Relaxed structures: Ru4GeSi3

One point defect at a time was put into Ru4GeSi3: Ge vacancy; Ru vacancy (next to 1 Ge, 6 Ru and 6 Si). The perfect cell has 32 atoms. Its lattice was held, and the atoms relaxed.

A neutral Ge vacancy in Ru4GeSi3 (R3), 32-atom cell, relaxed in PBEsol (VASP):
{"group": "R3", "cell": {"a": 13.315, "c": 8.254}, "sites": [["Ge", "9b", 0.1656, 0.8322, 0.6748], ["Ru", "3a", 0, 0, 0.6367], ["Ru", "9b", 0.0012, 0.4982, 0.6337], ["Ru", "9b", 0.039, 0.7039, 0.4585], ["Ru", "9b", 0.0454, 0.2074, 0.4542], ["Ru", "9b", 0.1239, 0.006, 0.1236], ["Ru", "9b", 0.165, 0.4558, 0.454], ["Si", "9b", 0.0242, 0.3911, 0.8858], ["Si", "9b", 0.0259, 0.8909, 0.8851], ["Si", "9b", 0.0289, 0.814, 0.2283], ["Si", "9b", 0.1891, 0.1367, 0.5433]]}

A neutral Ru vacancy (next to 1 Ge, 6 Ru and 6 Si) in Ru4GeSi3 (R3), 32-atom cell, relaxed in PBEsol (VASP):
{"group": "R3", "cell": {"a": 13.315, "c": 8.254}, "sites": [["Ge", "3a", 0, 0, 0.363], ["Ge", "9b", 0.002, 0.4998, 0.3392], ["Ru", "9b", 0.0002, 0.4981, 0.6321], ["Ru", "9b", 0.0404, 0.7067, 0.4566], ["Ru", "9b", 0.0444, 0.2025, 0.4498], ["Ru", "9b", 0.1252, 0.0026, 0.1231], ["Ru", "9b", 0.167, 0.4586, 0.4559], ["Si", "9b", 0.0213, 0.3889, 0.8871], ["Si", "9b", 0.0257, 0.8909, 0.885], ["Si", "9b", 0.0296, 0.8083, 0.2196], ["Si", "9b", 0.1869, 0.1369, 0.5531]]}
